Relaxed structures: LiTaO3

Films of LiTaO3 with (11-20) faces were cut to different thicknesses. Each has the bulk's composition, and bare surfaces. The in-plane lattice was held at the bulk's, and all atoms relaxed.

The (11-20) surface of LiTaO3 (R3c), 5.2 Å film, relaxed in PBE (Quantum ESPRESSO):
20
Lattice="7.5792 0.0018 0 -0.4692 5.5023 0 0 0 17.6315" pbc="T T F"
Li 1.831 0.475 6.368
O 3.782 0.771 6.46
O 0.144 4.595 6.454
O 5.446 2.997 6.98
Li 4.713 5.034 6.953
O 1.729 2.449 7.214
Ta 3.636 2.254 7.549
Ta -0.242 3.194 7.546
O 3.617 4.218 8.413
O 7.305 1.273 8.457
O 3.852 1.467 9.219
O 7.07 4.024 9.174
Ta -0.007 0.443 10.086
Ta 3.401 5.005 10.082
O 1.495 5.2 10.417
O 5.681 0.246 10.652
Li 4.947 2.283 10.679
O 0.378 1.844 11.178
O 3.548 3.522 11.171
Li 1.596 3.226 11.263

The (11-20) surface of LiTaO3 (R3c), 7.8 Å film, relaxed in PBE (Quantum ESPRESSO):
30
Lattice="7.5792 0.0018 0 -0.4692 5.5023 0 0 0 20.2281" pbc="T T F"
O 0.293 3.916 6.178
O 3.542 0.871 6.901
O 5.285 3.045 6.911
Li 1.579 5.122 7.085
Ta 7.166 2.845 7.444
Li 4.89 5.366 7.383
Ta 3.593 2.469 7.801
O 1.727 2.828 8.02
O 7.13 0.93 8.122
O 3.901 4.434 8.769
O 6.861 3.821 9.027
O 2.013 0 9.51
O 4.225 1.828 9.467
Li 1.395 3.359 9.947
Ta 0.027 0.057 9.967
Ta 3.817 0.058 10.261
Li 5.185 3.36 10.281
O 5.802 0.001 10.718
O 0.435 1.828 10.761
O 3.071 3.82 11.201
O 0.112 4.433 11.459
O 3.34 0.929 12.106
O 5.516 2.829 12.208
Ta -0.197 2.468 12.427
Ta 3.377 2.844 12.784
Li 1.101 5.365 12.845
Li 5.369 5.123 13.143
O 7.332 0.872 13.327
O 1.496 3.044 13.317
O 4.082 3.917 14.05

The (11-20) surface of LiTaO3 (R3c), 10.4 Å film, relaxed in PBE (Quantum ESPRESSO):
40
Lattice="7.5792 0.0018 0 -0.4692 5.5023 0 0 0 22.8246" pbc="T T F"
O 3.812 0.835 6.517
O 0.238 4.478 6.495
Li 1.94 0.346 6.697
O 5.494 2.98 6.842
Li 4.898 5.285 7.152
O 1.734 2.361 7.418
Ta -0.222 3.026 7.462
Ta 3.72 2.354 7.555
O 7.043 1.017 8.306
O 3.771 4.288 8.432
O 4.18 1.593 9.196
O 7.009 3.724 9.166
O 1.428 5.359 9.588
Ta 7.525 0.206 9.928
Ta 3.299 5.239 10.052
Li 5.315 3.028 10.265
Li 1.167 3.324 10.441
O 5.268 5.293 10.63
O 0.302 1.677 11.064
O 3.112 3.608 11.065
O 3.346 0.857 11.759
O 0.067 4.428 11.76
O 5.503 2.542 12.195
Li 1.402 0.573 12.383
Li 5.55 0.276 12.56
Ta 3.534 2.488 12.773
Ta 7.29 2.958 12.896
O 1.662 2.608 13.237
O 3.945 4.344 13.629
O 7.244 0.973 13.658
O 4.005 1.537 14.393
O 6.808 3.768 14.519
Ta 3.485 5.106 15.27
Ta 0.013 0.275 15.363
O 1.499 5.113 15.406
Li 5.132 2.534 15.673
O 5.729 0.228 15.982
Li 1.705 3.097 16.128
O 0.473 1.727 16.329
O 3.578 3.586 16.307
